Relaxed structures: Pt2STe2Se

In Pt2STe2Se, one S atom in 4 was replaced by P or I. All runs used one cell of 24 atoms, in which the atoms and the lattice relaxed.

P substituting for S in Pt2STe2Se (P3m1), 1 in 4, relaxed in PBE+D3(BJ) (GPAW):
{"group": "P3m1", "cell": {"a": 7.746, "c": 9.592}, "sites": [["P", "1a", 0, 0, 0.8708], ["Pt", "1c", "2/3", "1/3", 0.5028], ["Pt", "1c", "2/3", "1/3", 0.9847], ["Pt", "3d", 0.1659, 0.3319, 0.9845], ["Pt", "3d", 0.1667, 0.3335, 0.4999], ["S", "3d", 0.0003, 0.5002, 0.8669], ["Se", "1a", 0, 0, 0.3672], ["Se", "3d", 0.5004, 0.0008, 0.3687], ["Te", "1b", "1/3", "2/3", 0.1373], ["Te", "1b", "1/3", "2/3", 0.6468], ["Te", "3d", 0.3293, 0.1647, 0.6487], ["Te", "3d", 0.3315, 0.1658, 0.128]]}

I substituting for S in Pt2STe2Se (P3m1), 1 in 4, relaxed in PBE+D3(BJ) (GPAW):
{"group": "P3m1", "cell": {"a": 7.805, "c": 9.911}, "sites": [["I", "1a", 0, 0, 0.8502], ["Pt", "1c", "2/3", "1/3", 0.4852], ["Pt", "1c", "2/3", "1/3", 0.9935], ["Pt", "3d", 0.167, 0.334, 0.4951], ["Pt", "3d", 0.1733, 0.3466, 0.9994], ["S", "3d", 0.0047, 0.5023, 0.8805], ["Se", "1a", 0, 0, 0.3659], ["Se", "3d", 0.0039, 0.502, 0.3641], ["Te", "1b", "1/3", "2/3", 0.1502], ["Te", "1b", "1/3", "2/3", 0.6397], ["Te", "3d", 0.334, 0.167, 0.135], ["Te", "3d", 0.342, 0.171, 0.631]]}
